Magnetic moments of Y2CoCrO6 (P21/c)

The starting structure is that of Y2CrMnO6 (P21/c), with Mn replaced by Co.

VASP relaxed the atoms and the lattice in PBE+U, with PBE PAW potentials (O, Cr_pv, Co, Y_sv), a 520 eV cutoff, Gaussian smearing of 0.05 eV, U = 3.7 eV on Cr d, U = 3.32 eV on Co d and 3×4×4 k-points along the computed cell's own vectors. r2SCAN was run once at that geometry, with no U, from the same starting spins. Its potential for Cr has the 3p shell in the core. The spins are collinear and spin–orbit coupling is left out, so no moment has an orbital part. An atom's moment is the part within a sphere round it, so the atoms' moments needn't add up to the cell's. In a test, such moments on V to Ni lay typically 0.2 to 0.4 μB from measured ordered moments. In a test, a search of spin orders like the one below ended with antiparallel spins for three in four known antiferromagnets, and with parallel ones for seven in eight ferromagnets.

Computing times, on virtual CPUs of a shared Intel Xeon server
Method | k-points | Work | Runs | Total CPU time
PBE+U (VASP) | 3×4×4 | 1 cell of 20 atoms, relaxed | 17 | 13 h
r2SCAN (VASP) | 3×4×4 | 1 cell of 20 atoms, fixed geometry | 1 | 69 min
A total includes any relaxation, mostly from another method's geometry, and further runs for band edges, spin states, other properties or references, whose cells and meshes can differ.

The PBE+U formation energy is against the pure elements, each relaxed by the same method but with no U on Cr or Co. It includes the fitted corrections of Wang et al. (2021) that the Materials Project uses: −0.687 eV for each O, −1.999 eV for each Cr and −1.638 eV for each Co. In a test on known compounds, such values lay typically 0.05 eV per atom from measured enthalpies, and over 0.18 in one case of ten. It doesn't show whether the crystal is stable against other compounds.

The crystal is monoclinic (P21/c). Its 20-atom cell in JSON:
{"lattice_angstrom": [[7.5291, 0.0, -0.0208], [0.0, 5.2417, 0.0], [-0.0588, 0.0, 5.5531]], "species": ["O", "O", "O", "O", "O", "O", "O", "O", "O", "O", "O", "O", "Cr", "Cr", "Co", "Co", "Y", "Y", "Y", "Y"], "fractional": [[0.9438, 0.8101, 0.6945], [0.0562, 0.1899, 0.3055], [0.0562, 0.3101, 0.8055], [0.9438, 0.6899, 0.1945], [0.4473, 0.1945, 0.3006], [0.5527, 0.8055, 0.6994], [0.5527, 0.6945, 0.1994], [0.4473, 0.3055, 0.8006], [0.7441, 0.3939, 0.5351], [0.2559, 0.6061, 0.4649], [0.2559, 0.8939, 0.9649], [0.7441, 0.1061, 0.0351], [0.0, 0.0, 0.0], [0.0, 0.5, 0.5], [0.5, 0.5, 0.5], [0.5, 0.0, 0.0], [0.744, 0.5189, 0.9296], [0.256, 0.4811, 0.0704], [0.256, 0.0189, 0.5704], [0.744, 0.9811, 0.4296]]}

Spin moments in μB, in the same order of atoms:
PBE+U: 0.00 0.00 0.00 0.00 0.00 0.00 0.00 0.00 −0.01 −0.01 −0.01 −0.01 2.90 2.90 0.02 0.02 0.00 0.00 0.00 0.00
r2SCAN: 0.02 0.02 0.02 0.02 0.00 0.00 0.00 0.00 0.00 0.00 0.00 0.00 2.81 2.81 0.02 0.02 0.01 0.01 0.01 0.01

Property | Method and value
Net spin moment of the 20-atom cell | PBE+U gives 6.00 μB, r2SCAN gives 6.00 μB
Formation energy | PBE+U gives −2.932 eV/atom
Volume | PBE+U gives 10.96 Å³ per atom

In PBE+U the state given has parallel spins, and a gap at the computed k-points. Its spins started with sizes of 4 μB on Cr and 0.6 μB on Co. The crystal was first relaxed from a start with parallel spins, and one other pattern of signs was then tried at that geometry. The first state is the one given. The other had antiparallel spins that cancel, and lay 11 meV per atom of Cr above it. An order that wasn't tried may lie lower. The same was done from high starting moments on Co, which ended 1 meV per atom higher, with up to 3.0 μB on Co. The relaxation kept the symmetry of the atoms and their starting spins. Any distortions of under 0.02 Å were then averaged out.